Relaxed structures: Ga7Te10

Biaxial strain was applied to Ga7Te10 in the (0001) plane. Positive strain is tensile. The atoms and the rest of the lattice relaxed, so that the only stress is the imposed one.

Ga7Te10 (R32), -2% biaxial strain in the (0001) plane, relaxed in PBE (GPAW):
{"group": "R32", "cell": {"a": 14.418, "c": 18.293}, "sites": [["Ga", "6c", 0, 0, 0.4308], ["Ga", "18f", 0.0039, 0.4164, 0.2489], ["Ga", "18f", 0.0793, 0.1933, 0.769], ["Te", "6c", 0, 0, 0.1673], ["Te", "9d", 0, 0.1707, 0], ["Te", "9e", 0, 0.5892, 0.5], ["Te", "18f", 0.0311, 0.4678, 0.8941], ["Te", "18f", 0.0523, 0.8606, 0.6291]]}

Ga7Te10 (R32), -1% biaxial strain in the (0001) plane, relaxed in PBE (GPAW):
{"group": "R32", "cell": {"a": 14.565, "c": 18.225}, "sites": [["Ga", "6c", 0, 0, 0.4305], ["Ga", "18f", 0.0057, 0.4161, 0.2492], ["Ga", "18f", 0.0775, 0.1926, 0.7699], ["Te", "6c", 0, 0, 0.1669], ["Te", "9d", 0, 0.1737, 0], ["Te", "9e", 0, 0.5863, 0.5], ["Te", "18f", 0.0312, 0.4679, 0.8938], ["Te", "18f", 0.0543, 0.8635, 0.6292]]}

Ga7Te10 (R32), +1% biaxial strain in the (0001) plane, relaxed in PBE (GPAW):
{"group": "R32", "cell": {"a": 14.86, "c": 18.101}, "sites": [["Ga", "6c", 0, 0, 0.43], ["Ga", "18f", 0.0093, 0.4155, 0.2497], ["Ga", "18f", 0.0739, 0.1912, 0.7719], ["Te", "6c", 0, 0, 0.1661], ["Te", "9d", 0, 0.1797, 0], ["Te", "9e", 0, 0.5802, 0.5], ["Te", "18f", 0.0314, 0.468, 0.893], ["Te", "18f", 0.0583, 0.8694, 0.6296]]}

Ga7Te10 (R32), +2% biaxial strain in the (0001) plane, relaxed in PBE (GPAW):
{"group": "R32", "cell": {"a": 15.007, "c": 18.052}, "sites": [["Ga", "6c", 0, 0, 0.4298], ["Ga", "18f", 0.011, 0.4152, 0.2499], ["Ga", "18f", 0.072, 0.1906, 0.7729], ["Te", "6c", 0, 0, 0.1657], ["Te", "9d", 0, 0.1827, 0], ["Te", "9e", 0, 0.5771, 0.5], ["Te", "18f", 0.0313, 0.468, 0.8925], ["Te", "18f", 0.0603, 0.8725, 0.63]]}

Ga7Te10 (R32), +2% biaxial strain in the (0001) plane, other dimensions held, relaxed in PBE (GPAW):
{"group": "R32", "cell": {"a": 15.007, "c": 18.159}, "sites": [["Ga", "6c", 0, 0, 0.4299], ["Ga", "18f", 0.0109, 0.4149, 0.2498], ["Ga", "18f", 0.072, 0.1907, 0.7726], ["Te", "6c", 0, 0, 0.1665], ["Te", "9d", 0, 0.1831, 0], ["Te", "9e", 0, 0.5768, 0.5], ["Te", "18f", 0.0313, 0.4681, 0.8918], ["Te", "18f", 0.0609, 0.873, 0.6302]]}
